Crystal record: CuAgPdSn (P21)

This crystal was modelled from Ag2PdSn (Pmn21; itself made from Ag3Sn by substitution) by making a 2 + 2 superlattice of Ag and Cu (100) planes (on the ordered crystal's own axes).

The geometry is from PBEsol (GPAW, 550 eV cutoff) under symmetry constraints. Values from the machine-learned potential PET-OMat-S follow a separate relaxation.

Computing times, on virtual CPUs of a shared server
Method | k-points | One run
PBEsol (GPAW) | 7×6×4 | 5.9 min on 8 CPUs
r2SCAN (VASP) | 7×6×4 | not given
PET-OMat-S | n/a | under 1 s on 1 CPU
One run is the wall time to compute the 16-atom cell from scratch, at fixed geometry with those k-points, plus any analysis of its bands, orbitals and charges, which differs between methods.

The density of states is a broadened average over interpolated bands, and can be 20% or more from the value at the Fermi level itself. The k-mesh alone can make changes of about 3% in the density of states, so its trend here is hardly resolved.

The crystal is monoclinic (P21). Its primitive cell in extended XYZ format, in Å:
16
Lattice="4.8597 0 0.021 0 5.7551 0 0.0396 0 9.0889" pbc="T T T"
Pd 0.815 1.429 2.353
Pd 0.909 1.459 6.685
Pd 3.981 4.336 0.153
Pd 4.075 4.306 4.485
Cu 3.348 0.034 2.349
Cu 1.541 2.911 4.488
Cu 4.084 1.428 4.528
Cu 0.805 4.305 2.31
Ag 3.347 0 6.803
Ag 1.543 2.878 0.034
Ag 4.017 1.444 0.025
Ag 0.873 4.322 6.812
Sn 1.55 5.725 0.128
Sn 1.624 5.747 4.458
Sn 3.265 2.869 2.38
Sn 3.34 2.848 6.71

Method | Formation energy (eV/atom) | Volume per atom (Å³) | Bulk modulus (GPa) | Density of states within 0.4 eV of E_F (states/eV per atom)
PBEsol | −0.204 | 15.89 | n/a | 0.35
PET-OMat-S | −0.179 | 16.72 | 106 | n/a

It has no band gap in PBEsol.

At 0 K, PET-OMat-S finds no imaginary vibration in a supercell of 64 atoms.